Crystal record: LaAuTi2O6 (P4/mmm)

This crystal was modelled from LaAgTi2O6 (P4/mmm; itself made from SrTiO3 by substitution) by replacing Ag by Au.

Method
VASP relaxed the cell in PBE, with PBE PAW potentials (O, Ti_sv, La, Au), a 520 eV cutoff, Gaussian smearing of 0.02 eV. That geometry also served for the hybrid HSE03 (our DFT code). A copy was also relaxed with the machine-learned potential MACE-MPA-0.

Computing times, on virtual CPUs of a shared Intel Xeon (Granite Rapids) server
Method | k-points | One run
PBE (VASP) | 7×7×4 | not given
r2SCAN+D3(BJ) (our DFT code) | 7×7×4 | 39 s on 1 CPU
HSE03 (our DFT code) | 4×4×2 | 3.9 min on 1 CPU
MACE-MPA-0 | n/a | under 1 s on 1 CPU
One run is the wall time to compute the 10-atom cell from scratch, at fixed geometry with those k-points, plus any analysis of its bands, orbitals and charges, which differs between methods.

A machine-learned potential finds that this structure, once disturbed, distorts and gains at least 35 meV per atom.

Structure
data_LaAuTi2O6
_symmetry_space_group_name_H-M 'P4/mmm'
_symmetry_Int_Tables_number 123
_cell_length_a 3.889
_cell_length_b 3.889
_cell_length_c 7.956
_cell_angle_alpha 90
_cell_angle_beta 90
_cell_angle_gamma 90
loop_
_atom_site_label
_atom_site_fract_x
_atom_site_fract_y
_atom_site_fract_z
O1 0 0.5 0.2742
O2 0.5 0.5 0
O3 0.5 0.5 0.5
Ti1 0.5 0.5 0.2421
Au1 0 0 0
La1 0 0 0.5

Stability
At 0 K, PBE in our DFT code finds it unstable, with imaginary vibration at the zone centre (down to 78i cm⁻¹).

Properties
Property | Method and value
Band gap (eV) | PBE gives 0.98, HSE03 gives 2.23
Formation energy (eV/atom) | PBE gives −2.587, MACE-MPA-0 gives −2.730
Volume per atom (Å³) | PBE gives 12.03, MACE-MPA-0 gives 12.04
Bulk modulus (GPa) | MACE-MPA-0 gives 196
Harmonic-mean electron mass (m_e) | PBE gives 0.422
Shear modulus (GPa) | MACE-MPA-0 gives 58

In PBE the gap is indirect; the valence edge is mainly Au d and O p.